Relaxed structures: PdRhSe3

Films of PdRhSe3 with (10-10) faces were cut to different thicknesses. Each has the bulk's composition, and bare surfaces. The in-plane lattice was held at the bulk's, and all atoms relaxed.

The (10-10) surface of PdRhSe3 (R-3), 3.7 Å film, relaxed in r2SCAN:
20
Lattice="6.3915 0 0 0 16.7713 0 0 0 15.2281" pbc="T T F"
Se 4.592 15.904 6.425
Se 4.857 10.209 6.526
Se 0.538 11.964 6.461
Se 1.725 7.154 6.761
Se 1.525 1.862 7.035
Rh 2.685 11.123 7.22
Pd 5.852 13.986 7.22
Se 5.951 3.627 7.315
Pd 6.111 8.283 7.373
Rh 0.233 16.674 7.351
Rh 2.962 0.097 7.877
Pd 3.476 8.489 7.855
Se 3.636 13.144 7.913
Pd 3.735 2.786 8.008
Rh 0.511 5.648 8.009
Se 1.671 14.909 8.193
Se 1.471 9.617 8.467
Se 4.73 6.562 8.702
Se 4.995 0.867 8.803
Se 2.658 4.808 8.767

The (10-10) surface of PdRhSe3 (R-3), 3.7 Å film, relaxed in PBEsol:
20
Lattice="6.3619 0 0 0 16.4526 0 0 0 15.2281" pbc="T T F"
Se 0.552 11.714 6.291
Se 4.859 9.96 6.401
Se 4.572 15.63 6.413
Se 1.729 6.966 6.875
Rh 2.699 10.889 7.036
Se 1.5 1.88 7.118
Pd 5.87 13.709 7.103
Pd 6.068 8.096 7.379
Rh 0.24 16.357 7.354
Se 5.892 3.568 7.49
Se 3.651 12.885 7.738
Pd 3.475 8.356 7.849
Rh 2.941 0.096 7.874
Pd 3.673 2.744 8.125
Se 1.681 14.572 8.11
Rh 0.482 5.563 8.192
Se 1.452 9.487 8.353
Se 4.971 0.822 8.815
Se 4.684 6.492 8.827
Se 2.629 4.739 8.937

The (10-10) surface of PdRhSe3 (R-3), 5.5 Å film, relaxed in r2SCAN:
30
Lattice="6.3915 0 0 0 16.7713 0 0 0 17.0646" pbc="T T F"
Se 5.373 4.032 6.58
Se 4.946 9.733 6.642
Se 0.939 12.177 6.585
Se 1.386 1.268 6.719
Se 0.726 7.165 6.786
Se 5.584 15.521 6.823
Pd 2.957 8.231 6.877
Pd 3.405 2.759 7.031
Rh 2.929 11.041 7.103
Rh 3.409 16.651 7.079
Se 4.227 12.717 8.265
Se 1.953 4.315 8.445
Rh 6.159 5.385 8.39
Pd 0.199 13.686 8.411
Se 4.285 6.973 8.505
Se 4.438 1.276 8.62
Se 2.107 15.388 8.56
Rh 0.232 0.205 8.675
Pd 6.192 8.675 8.654
Se 2.165 9.644 8.799
Pd 2.986 2.831 10.034
Rh 2.983 5.71 9.985
Rh 3.462 11.321 9.962
Se 0.808 6.84 10.241
Pd 3.435 14.13 10.188
Se 5.006 4.323 10.346
Se 5.665 15.197 10.278
Se 1.445 12.629 10.422
Se 1.019 1.558 10.485
Se 5.453 10.184 10.479

The (10-10) surface of PdRhSe3 (R-3), 5.5 Å film, relaxed in PBEsol:
30
Lattice="6.3619 0 0 0 16.4526 0 0 0 17.0646" pbc="T T F"
Se 5.392 3.859 6.599
Se 0.883 11.826 6.631
Se 1.333 1.247 6.732
Se 4.962 9.577 6.698
Se 0.712 7.05 6.789
Se 5.557 15.272 6.837
Pd 2.949 8.056 6.851
Pd 3.358 2.699 7.036
Rh 3.374 16.342 7.085
Rh 2.922 10.806 7.165
Se 4.17 12.575 8.214
Se 1.951 4.234 8.418
Rh 6.133 5.266 8.367
Pd 0.175 13.415 8.375
Se 4.284 6.858 8.497
Se 4.411 1.25 8.646
Se 2.078 15.078 8.568
Rh 0.229 0.218 8.698
Pd 6.187 8.522 8.689
Se 2.192 9.362 8.851
Rh 3.44 11.131 9.9
Pd 3.004 2.785 10.029
Rh 2.988 5.595 9.98
Se 0.805 6.665 10.228
Pd 3.413 13.881 10.214
Se 5.029 4.237 10.333
Se 5.65 14.887 10.276
Se 5.479 10.111 10.434
Se 1.399 12.36 10.366
Se 0.969 1.625 10.465

The (10-10) surface of PdRhSe3 (R-3), 7.3 Å film, relaxed in r2SCAN:
40
Lattice="6.3915 0 0 0 16.7713 0 0 0 18.9011" pbc="T T F"
Se 4.574 9.956 6.365
Se 1.596 1.56 6.541
Se 0.737 12.479 6.636
Se 5.721 3.929 6.656
Se 0.721 7.221 6.734
Se 5.467 15.646 6.813
Pd 3.592 2.906 7.102
Pd 2.86 8.372 7.144
Rh 2.585 11.156 7.095
Rh 3.419 0.061 7.316
Rh 0.026 5.53 8.307
Pd 5.673 8.622 8.257
Se 2.222 15.114 8.344
Rh 0.599 0.221 8.378
Se 4.126 6.608 8.392
Pd 6.312 13.886 8.503
Se 4.833 1.435 8.594
Se 2.226 4.411 8.563
Se 1.532 9.773 8.656
Se 3.95 12.251 8.733
Se 1.663 1.408 10.245
Se 5.637 15.701 10.168
Se 0.97 6.77 10.338
Se 4.754 9.745 10.307
Pd 3.275 14.066 10.398
Se 5.461 4.572 10.509
Rh 2.597 10.96 10.523
Pd 3.915 2.558 10.644
Rh 3.17 5.651 10.594
Se 0.974 12.838 10.557
Rh 6.168 11.119 11.585
Rh 0.611 0.025 11.806
Pd 0.336 2.809 11.757
Pd 5.995 8.274 11.799
Se 4.12 12.306 12.088
Se 2.475 3.96 12.168
Se 3.866 7.252 12.245
Se 2.459 15.473 12.265
Se 1.6 9.621 12.36
Se 5.013 1.225 12.536

The (10-10) surface of PdRhSe3 (R-3), 7.3 Å film, relaxed in PBEsol:
40
Lattice="6.3619 0 0 0 16.4526 0 0 0 18.9011" pbc="T T F"
Se 4.58 9.975 6.455
Se 1.552 1.54 6.621
Se 0.776 7.175 6.708
Se 0.573 11.902 6.668
Se 5.401 15.35 6.692
Se 5.734 3.703 6.809
Pd 3.005 8.171 7.183
Pd 3.608 2.717 7.313
Rh 2.559 10.878 7.345
Rh 3.313 16.405 7.289
Pd 5.637 8.533 8.178
Rh 0.668 0.085 8.349
Rh 0.054 5.468 8.264
Pd 6.254 13.591 8.31
Se 4.107 6.417 8.416
Se 2.24 14.668 8.39
Se 2.266 4.385 8.536
Se 3.988 12.242 8.713
Se 4.746 1.082 8.768
Se 1.587 9.363 8.872
Se 1.594 1.605 10.029
Se 4.797 9.887 10.133
Se 5.555 15.179 10.188
Se 0.915 6.584 10.365
Se 5.436 4.552 10.486
Se 0.941 12.753 10.512
Rh 3.127 5.5 10.637
Rh 2.513 10.883 10.552
Pd 3.289 13.83 10.591
Pd 3.905 2.436 10.723
Rh 0.622 0.09 11.556
Pd 5.935 8.252 11.588
Rh 6.23 11.016 11.612
Pd 0.176 2.797 11.718
Se 3.808 7.266 12.092
Se 2.404 3.794 12.193
Se 4.142 12.071 12.209
Se 2.608 15.519 12.233
Se 1.629 9.429 12.28
Se 4.963 0.993 12.446
